Relaxed structures: Li2Ag4O3

In Li2Ag4O3, every O atom was replaced by S or Se. Each began in the structure of Li2Ag4O3, and the atoms and the lattice relaxed within its symmetry.

Li2Ag4O3 (P-3m1), unstable to distortion according to a learned potential, relaxed in PBE+D3(BJ) (Quantum ESPRESSO):
{"group": "P-3m1", "cell": {"a": 3.082, "c": 13.647}, "sites": [["Ag", "2d", "1/3", "2/3", 0.207], ["Ag", "2d", "1/3", "2/3", 0.5776], ["Li", "2d", "1/3", "2/3", 0.9497], ["O", "1a", 0, 0, 0], ["O", "2c", 0, 0, 0.3168]]}
